Orthorhombic NiAg2 from first principles

This crystal was derived from NiCu2 (Immm; itself made from Cu by substitution) by replacing Cu by Ag.

Method
GPAW relaxed the cell in PBEsol, with GPAW's PBE PAW data sets, plane waves to 600 eV, Gaussian smearing of 0.1 eV. A copy was also relaxed with the machine-learned potential MACE-MPA-0.

Computing times, on virtual CPUs of a shared server
Method | k-points | One run
PBEsol (GPAW) | 16×16×16 | 4 min on 8 CPUs
r2SCAN (VASP) | 16×16×16 | not given
MACE-MPA-0 | n/a | under 1 s on 1 CPU
One run is the wall time to compute the 3-atom cell from scratch, at fixed geometry with those k-points, plus any analysis of its bands, orbitals and charges, which differs between methods.

The density of states is a broadened average over interpolated bands, and can be 20% or more from the value at the Fermi level itself. The orbitals' densities at the program's own Fermi level add up to more than the PBEsol density of states. Two such values in three are over 10% too low, and some by half. The properties listed below are for a state with no moment on Ni. The Fermi velocity is from interpolated bands, which at times puts it 10 to 20% too low.

Structure
data_NiAg2
_symmetry_space_group_name_H-M 'Immm'
_symmetry_Int_Tables_number 71
_cell_length_a 2.769
_cell_length_b 3.73
_cell_length_c 8.423
_cell_angle_alpha 90
_cell_angle_beta 90
_cell_angle_gamma 90
loop_
_atom_site_label
_atom_site_fract_x
_atom_site_fract_y
_atom_site_fract_z
Ni1 0 0 0.5
Ag1 0 0 0.1606

Stability
At 0 K, MACE-MPA-0 finds no imaginary vibration in a supercell of 48 atoms. In PBEsol it is unstable against its elements.

Properties
Property | Method and value
Formation energy (eV/atom) | PBEsol gives 0.211, MACE-MPA-0 gives 0.221
Volume per atom (Å³) | PBEsol gives 14.50, MACE-MPA-0 gives 15.58
Bulk modulus (GPa) | MACE-MPA-0 gives 106
Density of states at E_F (states/eV per atom) | PBEsol gives 0.61
Mean Fermi velocity (10⁵ m/s) | PBEsol gives 4.7

It has no band gap in PBEsol, and the states at the Fermi level are mainly Ni d.